Relaxed structures: W2Mo2Se5Te3

In W2Mo2Se5Te3, every W atom was replaced by Ti, Nb or Ta. Each began in the structure of W2Mo2Se5Te3, and the atoms and the lattice relaxed within its symmetry.

W2Mo2Se5Te3 (P3m1), relaxed in r2SCAN+rVV10:
{"group": "P3m1", "cell": {"a": 3.389, "c": 27.065}, "sites": [["Mo", "1a", 0, 0, 0.1263], ["Mo", "1a", 0, 0, 0.6179], ["Se", "1a", 0, 0, 0.3051], ["Se", "1a", 0, 0, 0.9476], ["Se", "1b", "1/3", "2/3", 0.0662], ["Se", "1b", "1/3", "2/3", 0.1866], ["Se", "1b", "1/3", "2/3", 0.5583], ["Te", "1a", 0, 0, 0.4341], ["Te", "1a", 0, 0, 0.8186], ["Te", "1b", "1/3", "2/3", 0.6869], ["W", "1b", "1/3", "2/3", 0.365], ["W", "1b", "1/3", "2/3", 0.8876]]}

W2Mo2Se5Te3 (P3m1), relaxed in rVV10:
{"group": "P3m1", "cell": {"a": 3.444, "c": 27.141}, "sites": [["Mo", "1a", 0, 0, 0.1264], ["Mo", "1a", 0, 0, 0.6178], ["Se", "1a", 0, 0, 0.3039], ["Se", "1a", 0, 0, 0.9489], ["Se", "1b", "1/3", "2/3", 0.0653], ["Se", "1b", "1/3", "2/3", 0.1875], ["Se", "1b", "1/3", "2/3", 0.5572], ["Te", "1a", 0, 0, 0.4348], ["Te", "1a", 0, 0, 0.8179], ["Te", "1b", "1/3", "2/3", 0.6876], ["W", "1b", "1/3", "2/3", 0.3647], ["W", "1b", "1/3", "2/3", 0.888]]}

Ti2Mo2Se5Te3 (P3m1), relaxed in rVV10:
{"group": "P3m1", "cell": {"a": 3.523, "c": 26.853}, "sites": [["Mo", "1a", 0, 0, 0.1265], ["Mo", "1a", 0, 0, 0.6174], ["Se", "1a", 0, 0, 0.3043], ["Se", "1a", 0, 0, 0.9484], ["Se", "1b", "1/3", "2/3", 0.0657], ["Se", "1b", "1/3", "2/3", 0.1873], ["Se", "1b", "1/3", "2/3", 0.5575], ["Te", "1a", 0, 0, 0.4343], ["Te", "1a", 0, 0, 0.8187], ["Te", "1b", "1/3", "2/3", 0.6871], ["Ti", "1b", "1/3", "2/3", 0.3614], ["Ti", "1b", "1/3", "2/3", 0.8914]]}

Nb2Mo2Se5Te3 (P3m1), spin-polarized, relaxed in r2SCAN+rVV10:
{"group": "P3m1", "cell": {"a": 3.469, "c": 26.908}, "sites": [["Mo", "1a", 0, 0, 0.1263], ["Mo", "1a", 0, 0, 0.6179], ["Nb", "1b", "1/3", "2/3", 0.363], ["Nb", "1b", "1/3", "2/3", 0.8897], ["Se", "1a", 0, 0, 0.3027], ["Se", "1a", 0, 0, 0.95], ["Se", "1b", "1/3", "2/3", 0.0667], ["Se", "1b", "1/3", "2/3", 0.1859], ["Se", "1b", "1/3", "2/3", 0.559], ["Te", "1a", 0, 0, 0.4354], ["Te", "1a", 0, 0, 0.8174], ["Te", "1b", "1/3", "2/3", 0.6862]]}

Nb2Mo2Se5Te3 (P3m1), spin-polarized, relaxed in rVV10:
{"group": "P3m1", "cell": {"a": 3.516, "c": 27.0}, "sites": [["Mo", "1a", 0, 0, 0.1264], ["Mo", "1a", 0, 0, 0.6177], ["Nb", "1b", "1/3", "2/3", 0.363], ["Nb", "1b", "1/3", "2/3", 0.8897], ["Se", "1a", 0, 0, 0.3018], ["Se", "1a", 0, 0, 0.9508], ["Se", "1b", "1/3", "2/3", 0.0658], ["Se", "1b", "1/3", "2/3", 0.1869], ["Se", "1b", "1/3", "2/3", 0.558], ["Te", "1a", 0, 0, 0.4361], ["Te", "1a", 0, 0, 0.8167], ["Te", "1b", "1/3", "2/3", 0.6871]]}

Ti2Mo2Se5Te3 (P3m1), held on the lattice of W2Mo2Se5Te3, relaxed in r2SCAN+rVV10:
{"group": "P3m1", "cell": {"a": 3.389, "c": 27.058}, "sites": [["Mo", "1a", 0, 0, 0.1262], ["Mo", "1a", 0, 0, 0.6182], ["Se", "1a", 0, 0, 0.304], ["Se", "1a", 0, 0, 0.9484], ["Se", "1b", "1/3", "2/3", 0.066], ["Se", "1b", "1/3", "2/3", 0.1864], ["Se", "1b", "1/3", "2/3", 0.5585], ["Te", "1a", 0, 0, 0.4338], ["Te", "1a", 0, 0, 0.8189], ["Te", "1b", "1/3", "2/3", 0.6872], ["Ti", "1b", "1/3", "2/3", 0.3612], ["Ti", "1b", "1/3", "2/3", 0.8913]]}

Ti2Mo2Se5Te3 (P3m1), held on the lattice of W2Mo2Se5Te3, relaxed in rVV10:
{"group": "P3m1", "cell": {"a": 3.444, "c": 27.138}, "sites": [["Mo", "1a", 0, 0, 0.1262], ["Mo", "1a", 0, 0, 0.618], ["Se", "1a", 0, 0, 0.303], ["Se", "1a", 0, 0, 0.9495], ["Se", "1b", "1/3", "2/3", 0.0652], ["Se", "1b", "1/3", "2/3", 0.1873], ["Se", "1b", "1/3", "2/3", 0.5575], ["Te", "1a", 0, 0, 0.4345], ["Te", "1a", 0, 0, 0.8184], ["Te", "1b", "1/3", "2/3", 0.6879], ["Ti", "1b", "1/3", "2/3", 0.3607], ["Ti", "1b", "1/3", "2/3", 0.8918]]}
